Relaxed structures: Ge9Si

One point defect at a time was put into Ge9Si: Si-on-Ge antisite (site 5 of 9); Ge vacancy (site 7 of 9). The perfect cell has 30 atoms. Its lattice was held, and the atoms relaxed.

A neutral Si-on-Ge antisite (site 5 of 9) in Ge9Si (Cm), 30-atom cell, relaxed in LDA (GPAW):
30
Lattice="0 -6.8697 0 5.9493 3.4348 0 0 2.2899 16.1686" pbc="T T T"
Ge 1.985 -3.435 0.024
Ge 0 0.003 0.029
Ge 3.964 -0.001 0.024
Ge 1.984 -3.436 2.468
Ge 0 0.001 2.475
Ge 3.965 -0.001 2.468
Si 0 -2.292 3.236
Si 3.964 -2.289 3.239
Si 1.985 1.146 3.239
Ge 0 -2.293 5.621
Ge 3.963 -2.288 5.624
Ge 1.986 1.147 5.624
Ge 0 -4.584 6.448
Ge 1.978 -1.142 6.448
Ge 3.971 2.293 6.448
Ge 0 -4.613 8.887
Ge 1.954 -1.129 8.887
Ge 3.995 2.306 8.887
Ge 1.983 -3.435 9.691
Si 0 -0.001 9.691
Ge 3.966 -0.001 9.691
Ge 1.983 -3.435 12.124
Ge 0 -0.001 12.086
Ge 3.966 0 12.124
Ge 0 -2.284 12.935
Ge 3.971 -2.292 12.935
Ge 1.978 1.143 12.935
Ge 0 -2.286 15.371
Ge 3.97 -2.291 15.371
Ge 1.979 1.144 15.371

A neutral Ge vacancy (site 7 of 9) in Ge9Si (Cm), 30-atom cell, relaxed in LDA (GPAW):
29
Lattice="0 -6.8697 0 5.9493 3.4348 0 0 2.2899 16.1686" pbc="T T T"
Ge 1.979 -3.451 0.07
Ge 0.004 -0.017 0.07
Ge 3.966 -0.043 0.063
Ge 1.991 -3.526 2.55
Ge 3.966 -0.126 2.55
Ge 5.941 3.344 2.55
Si 2.003 1.054 3.314
Si 5.929 1.054 3.314
Si 3.966 -2.439 3.427
Ge 2.293 1.198 5.721
Ge 5.639 1.198 5.721
Ge 3.966 -2.657 5.922
Ge 0.053 -4.619 6.409
Ge 1.93 -1.184 6.409
Ge 3.966 2.489 8.401
Ge 0.025 -4.464 8.846
Ge 1.958 -1.03 8.846
Ge 3.966 0.214 9.508
Ge 2.056 -3.34 9.615
Ge 5.876 3.53 9.615
Ge 3.966 0.075 12.008
Ge 2.008 -3.401 12.075
Ge 5.924 3.469 12.075
Ge 0.001 -2.252 12.907
Ge 3.966 -2.217 12.921
Ge 1.982 1.183 12.907
Ge 0.005 -2.316 15.376
Ge 3.966 -2.308 15.398
Ge 1.978 1.119 15.376
